Relaxed structures: HgZnSe2

Films of HgZnSe2 with (110) faces were cut to different thicknesses. Each has the bulk's composition, and bare surfaces. The in-plane lattice was held at the bulk's, and all atoms relaxed.

The (110) surface of HgZnSe2 (I-42d), 4.2 Å film, relaxed in HSE06:
8
Lattice="7.24 -0.0099 0 -2.3418 6.8508 0 0 0 15.3374" pbc="T T F"
Se 2.755 5.916 6.305
Se 0.095 2.394 6.541
Zn 7.041 0.1 7.301
Hg 2.3 3.556 7.328
Hg 3.471 0.13 8.009
Zn 5.87 3.526 8.036
Se -1.076 5.82 8.797
Se 3.926 2.491 9.032

The (110) surface of HgZnSe2 (I-42d), 4.2 Å film, relaxed in PBEsol:
8
Lattice="7.163 0.0001 0 -2.3075 6.7811 0 0 0 15.3374" pbc="T T F"
Se 2.744 5.868 6.289
Se 0.091 2.365 6.534
Zn 6.964 0.106 7.311
Hg 2.28 3.528 7.338
Hg 3.433 0.138 8
Zn 5.81 3.497 8.026
Se -1.063 5.755 8.803
Se 3.898 2.477 9.048

The (110) surface of HgZnSe2 (I-42d), 4.2 Å film, relaxed in r2SCAN:
8
Lattice="7.2052 0.0102 0 -2.3116 6.8243 0 0 0 15.3374" pbc="T T F"
Se 2.773 5.912 6.279
Se 0.092 2.379 6.548
Zn 7.002 0.115 7.299
Hg 2.299 3.56 7.338
Hg 3.455 0.147 7.999
Zn 5.846 3.528 8.038
Se -1.064 5.791 8.79
Se 3.929 2.5 9.059

The (110) surface of HgZnSe2 (I-42d), 6.3 Å film, relaxed in HSE06:
12
Lattice="7.24 -0.0099 0 -2.3418 6.8508 0 0 0 17.4227" pbc="T T F"
Se 2.617 6.051 6.356
Se -0.083 2.444 6.577
Hg 2.19 3.582 6.975
Zn 7.075 0.079 7.074
Se -1.045 5.816 8.618
Zn -1.014 3.313 8.711
Hg 1.52 6.673 8.711
Se 3.846 2.526 8.805
Zn 2.312 3.548 10.349
Hg 7.004 0.183 10.448
Se 0.109 2.712 10.846
Se 2.462 5.834 11.067

The (110) surface of HgZnSe2 (I-42d), 6.3 Å film, relaxed in PBEsol:
12
Lattice="7.163 0.0001 0 -2.3075 6.7811 0 0 0 17.4227" pbc="T T F"
Se 2.597 6.003 6.35
Se -0.099 2.423 6.586
Hg 2.167 3.553 7.034
Zn 6.982 0.097 7.116
Se -1.011 5.743 8.6
Zn -0.984 3.269 8.711
Hg 1.542 6.589 8.711
Se 3.828 2.498 8.822
Zn 2.278 3.531 10.307
Hg 6.925 0.195 10.389
Se 0.102 2.704 10.837
Se 2.437 5.779 11.073

The (110) surface of HgZnSe2 (I-42d), 6.3 Å film, relaxed in r2SCAN:
12
Lattice="7.2052 0.0102 0 -2.3116 6.8243 0 0 0 17.4227" pbc="T T F"
Se 2.63 6.043 6.335
Se -0.097 2.428 6.585
Hg 2.176 3.578 6.998
Zn 7.028 0.1 7.089
Se -1.018 5.785 8.591
Zn -1.001 3.301 8.711
Hg 1.563 6.634 8.711
Se 3.847 2.527 8.832
Zn 2.305 3.556 10.334
Hg 6.966 0.215 10.425
Se 0.117 2.727 10.838
Se 2.466 5.815 11.088

The (110) surface of HgZnSe2 (I-42d), 8.3 Å film, relaxed in HSE06:
16
Lattice="7.24 -0.0099 0 -2.3418 6.8508 0 0 0 19.508" pbc="T T F"
Se 2.658 6.031 6.291
Se -0.062 2.441 6.526
Hg 2.179 3.606 7.08
Zn 7.035 0.111 7.183
Hg 1.365 6.827 8.423
Zn -1.083 3.347 8.552
Se -1.094 5.839 8.713
Se 3.804 2.592 8.891
Se 0.184 2.597 10.617
Se 2.526 5.834 10.795
Zn 2.537 3.342 10.956
Hg -2.255 6.832 11.085
Zn 3.416 0.116 12.325
Hg 5.799 3.601 12.428
Se 3.558 2.436 12.982
Se -0.962 6.036 13.217

The (110) surface of HgZnSe2 (I-42d), 8.3 Å film, relaxed in PBEsol:
16
Lattice="7.163 0.0001 0 -2.3075 6.7811 0 0 0 19.508" pbc="T T F"
Se 2.639 5.987 6.3
Se -0.078 2.415 6.542
Hg 2.145 3.585 7.13
Zn 6.943 0.126 7.23
Hg 1.391 6.75 8.462
Zn -1.062 3.305 8.562
Se -1.069 5.77 8.719
Se 3.777 2.577 8.917
Se 0.195 2.577 10.591
Se 2.513 5.77 10.789
Zn 2.52 3.305 10.946
Hg -2.19 6.75 11.046
Zn 3.362 0.126 12.278
Hg 5.727 3.585 12.378
Se 3.503 2.415 12.966
Se -0.943 5.987 13.208

The (110) surface of HgZnSe2 (I-42d), 8.3 Å film, relaxed in r2SCAN:
16
Lattice="7.2052 0.0102 0 -2.3116 6.8243 0 0 0 19.508" pbc="T T F"
Se 2.678 6.023 6.274
Se -0.072 2.423 6.53
Hg 2.164 3.606 7.1
Zn 6.991 0.131 7.202
Hg 1.385 6.814 8.414
Zn -1.065 3.334 8.551
Se -1.075 5.809 8.707
Se 3.809 2.605 8.915
Se 0.206 2.6 10.593
Se 2.527 5.815 10.801
Zn 2.538 3.339 10.957
Hg -2.217 6.809 11.094
Zn 3.388 0.126 12.306
Hg 5.767 3.611 12.408
Se 3.531 2.428 12.978
Se -0.925 6.018 13.234

The (110) surface of HgZnSe2 (I-42d), 10.4 Å film, relaxed in HSE06:
20
Lattice="7.24 -0.0099 0 -2.3418 6.8508 0 0 0 21.5933" pbc="T T F"
Se 2.589 6.076 6.316
Se -0.109 2.466 6.549
Hg 2.139 3.633 7.024
Zn 7.008 0.121 7.122
Zn -1.093 3.336 8.625
Se -1.083 5.832 8.604
Hg 1.436 6.802 8.58
Se 3.783 2.604 8.818
Se 0.146 2.622 10.688
Zn 2.52 3.369 10.797
Hg -2.273 6.801 10.797
Se 2.463 5.858 10.905
Se 3.652 2.421 12.776
Hg -1.079 3.29 13.013
Se -0.972 5.987 12.989
Zn 1.388 6.801 12.968
Zn 7.041 0.168 14.471
Hg 2.148 3.646 14.57
Se 2.529 6.149 15.044
Se -0.02 2.432 15.277

The (110) surface of HgZnSe2 (I-42d), 10.4 Å film, relaxed in PBEsol:
20
Lattice="7.163 0.0001 0 -2.3075 6.7811 0 0 0 21.5933" pbc="T T F"
Se 2.572 6.035 6.328
Se -0.123 2.437 6.58
Hg 2.107 3.614 7.083
Zn 6.917 0.133 7.189
Zn -1.072 3.298 8.643
Se -1.055 5.762 8.622
Hg 1.447 6.729 8.602
Se 3.757 2.586 8.847
Se 0.156 2.603 10.678
Zn 2.501 3.338 10.797
Hg -2.236 6.73 10.797
Se 2.442 5.795 10.915
Se 3.618 2.391 12.746
Hg -1.048 3.243 12.992
Se -0.939 5.923 12.972
Zn 1.388 6.734 12.951
Zn 6.958 0.191 14.404
Hg 2.112 3.622 14.511
Se 2.508 6.113 15.013
Se -0.029 2.402 15.265

The (110) surface of HgZnSe2 (I-42d), 10.4 Å film, relaxed in r2SCAN:
20
Lattice="7.2052 0.0102 0 -2.3116 6.8243 0 0 0 21.5933" pbc="T T F"
Se 2.603 6.078 6.301
Se -0.123 2.445 6.557
Hg 2.115 3.64 7.036
Zn 6.963 0.139 7.146
Zn -1.082 3.324 8.624
Se -1.054 5.802 8.59
Hg 1.477 6.785 8.592
Se 3.779 2.62 8.833
Se 0.163 2.622 10.666
Zn 2.52 3.365 10.797
Hg -2.233 6.768 10.797
Se 2.464 5.835 10.927
Se 3.631 2.412 12.76
Hg -1.053 3.25 13.002
Se -0.938 5.963 13.003
Zn 1.398 6.788 12.969
Zn 7.005 0.198 14.447
Hg 2.129 3.659 14.558
Se 2.539 6.163 15.036
Se -0.022 2.412 15.292
